Cubic Ti2MnSn from first principles

This crystal was modelled from Ni2MnSn (Fm-3m) by replacing Ni by Ti.

We optimised the atoms and lattice with plane-wave PBEsol in Quantum ESPRESSO, keeping the symmetry. For comparison we relaxed it with the machine-learned potential PET-OMat-S and PBE (VASP).

Computing times, on virtual CPUs of a shared server
Method | k-points | One run
PBEsol (Quantum ESPRESSO) | 11×11×11 | 4 min on 2 CPUs
PBE (VASP) | 11×11×11 | not given
TPSS (VASP) | 11×11×11 | not given
PET-OMat-S | n/a | under 1 s on 1 CPU
One run is the wall time to compute the 4-atom cell from scratch, at fixed geometry with those k-points, plus any analysis of its bands, orbitals and charges, which differs between methods.

A machine-learned potential finds that this structure, once disturbed, distorts and gains at least 71 meV per atom. The properties listed below are for a state without spin. A further run found that under PBEsol a magnetic state lies lower, so the missing moment comes from the set-up and isn't that functional's prediction. The formation energy's elemental references include antiferromagnetic fcc Mn. The Fermi velocity is from interpolated bands, which at times puts it 10 to 20% too low. The density of states is a broadened average over interpolated bands, and can be 20% or more from the value at the Fermi level itself.

data_Ti2MnSn
_symmetry_space_group_name_H-M 'Fm-3m'
_symmetry_Int_Tables_number 225
_cell_length_a 6.288
_cell_length_b 6.288
_cell_length_c 6.288
_cell_angle_alpha 90
_cell_angle_beta 90
_cell_angle_gamma 90
loop_
_atom_site_label
_atom_site_fract_x
_atom_site_fract_y
_atom_site_fract_z
Mn1 0 0 0
Ti1 0.25 0.25 0.25
Sn1 0 0 0.5

Property | PBEsol | PET-OMat-S | PBE
Formation energy (eV/atom) | −0.142 | −0.142 | −0.090
Volume per atom (Å³) | 15.54 | 16.60 | 16.15
Density of states at E_F (states/eV per atom) | 1.34 | n/a | 1.39
Highest phonon at Γ (cm⁻¹) | n/a | 241 | 251
Mean Fermi velocity (10⁵ m/s) | 1.6 | n/a | 1.6

It has no band gap in PBEsol, and the states at the Fermi level are mainly Ti d and Mn d.

At 0 K, PBE finds it unstable against strain.